Relaxed structures: ScIn2AlN4

The amount of Cd in ScIn2AlN4 was varied, by putting it in place of one In atom in cells of 64, 32 and 16 atoms. In each cell the atoms and the lattice relaxed.

ScIn2AlN4 (P-42m), relaxed in AM05 (Quantum ESPRESSO):
{"group": "P-42m", "cell": {"a": 4.832, "c": 4.717}, "sites": [["Al", "1a", 0, 0, 0], ["In", "2f", 0, 0.5, 0.5], ["N", "4n", 0.2361, 0.2361, 0.777], ["Sc", "1d", 0.5, 0.5, 0]]}

ScIn2AlN4 (P-42m), relaxed in SCAN (VASP):
{"group": "P-42m", "cell": {"a": 4.837, "c": 4.727}, "sites": [["Al", "1a", 0, 0, 0], ["In", "2f", 0, 0.5, 0.5], ["N", "4n", 0.2344, 0.2344, 0.7775], ["Sc", "1d", 0.5, 0.5, 0]]}

Cd substituting for In in ScIn2AlN4 (P-42m), 6.25% Cd, spin-polarized, relaxed in PBE (our DFT code):
{"group": "I222", "cell": {"a": 9.687, "b": 9.775, "c": 19.173}, "sites": [["Al", "8k", 0.0003, 0.2508, 0.6245], ["Al", "8k", 0.001, 0.2529, 0.1263], ["Cd", "2a", 0, 0, 0], ["In", "2b", 0, 0.5, 0.5], ["In", "2c", 0, 0, 0.5], ["In", "2d", 0, 0.5, 0], ["In", "4i", 0, 0, 0.2502], ["In", "4j", 0, 0.5, 0.2519], ["In", "8k", 0.248, 0.2498, 0], ["In", "8k", 0.2496, 0.2493, 0.7506], ["N", "8k", 0.1172, 0.3699, 0.8185], ["N", "8k", 0.1174, 0.1327, 0.6801], ["N", "8k", 0.1175, 0.1384, 0.9277], ["N", "8k", 0.1175, 0.1325, 0.4305], ["N", "8k", 0.1178, 0.1335, 0.1812], ["N", "8k", 0.1185, 0.3693, 0.07], ["N", "8k", 0.119, 0.368, 0.5693], ["N", "8k", 0.1191, 0.3684, 0.3209], ["Sc", "8k", 0.2467, 0.0005, 0.1244], ["Sc", "8k", 0.2496, 0.0005, 0.3746]]}

Cd substituting for In in ScIn2AlN4 (P-42m), 12.5% Cd, spin-polarized, relaxed in PBE (our DFT code):
{"group": "I222", "cell": {"a": 9.625, "b": 9.626, "c": 9.809}, "sites": [["Al", "8k", 0.0004, 0.2473, 0.2539], ["Cd", "2d", 0, 0.5, 0], ["In", "2a", 0, 0, 0], ["In", "2b", 0, 0.5, 0.5], ["In", "2c", 0, 0, 0.5], ["In", "8k", 0.2471, 0.499, 0.2498], ["N", "8k", 0.1172, 0.3556, 0.8613], ["N", "8k", 0.1174, 0.1376, 0.1341], ["N", "8k", 0.1187, 0.3591, 0.3703], ["N", "8k", 0.1196, 0.1376, 0.6302], ["Sc", "8k", 0.2461, 0.2512, 0.0005]]}

Cd substituting for In in ScIn2AlN4 (P-42m), 25% Cd, spin-polarized, relaxed in PBE (our DFT code):
{"group": "F222", "cell": {"a": 9.583, "b": 9.667, "c": 9.84}, "sites": [["Al", "8e", 0.2471, 0, 0.5], ["Cd", "4d", 0.25, 0.25, 0.75], ["In", "4c", 0.25, 0.25, 0.25], ["In", "8f", 0, 0.2474, 0], ["N", "16k", 0.1309, 0.1126, 0.3828], ["N", "16k", 0.1315, 0.1052, 0.8855], ["Sc", "8g", 0, 0, 0.2513]]}

Cd substituting for In in ScIn2AlN4 (P-42m), 25% Cd, spin-polarized, relaxed in AM05 (Quantum ESPRESSO):
{"group": "F222", "cell": {"a": 9.488, "b": 9.548, "c": 9.776}, "sites": [["Al", "8e", 0.2469, 0, 0.5], ["Cd", "4d", 0.25, 0.25, 0.75], ["In", "4c", 0.25, 0.25, 0.25], ["In", "8f", 0, 0.247, 0], ["N", "16k", 0.1307, 0.1137, 0.3826], ["N", "16k", 0.1313, 0.1061, 0.8853], ["Sc", "8g", 0, 0, 0.2514]]}

Cd substituting for In in ScIn2AlN4 (P-42m), 25% Cd, spin-polarized, relaxed in SCAN (VASP):
{"group": "F222", "cell": {"a": 9.491, "b": 9.6, "c": 9.766}, "sites": [["Al", "8e", 0.2451, 0, 0.5], ["Cd", "4d", 0.25, 0.25, 0.75], ["In", "4c", 0.25, 0.25, 0.25], ["In", "8f", 0, 0.2455, 0], ["N", "16k", 0.1305, 0.1141, 0.3833], ["N", "16k", 0.133, 0.1048, 0.8864], ["Sc", "8g", 0, 0, 0.2512]]}
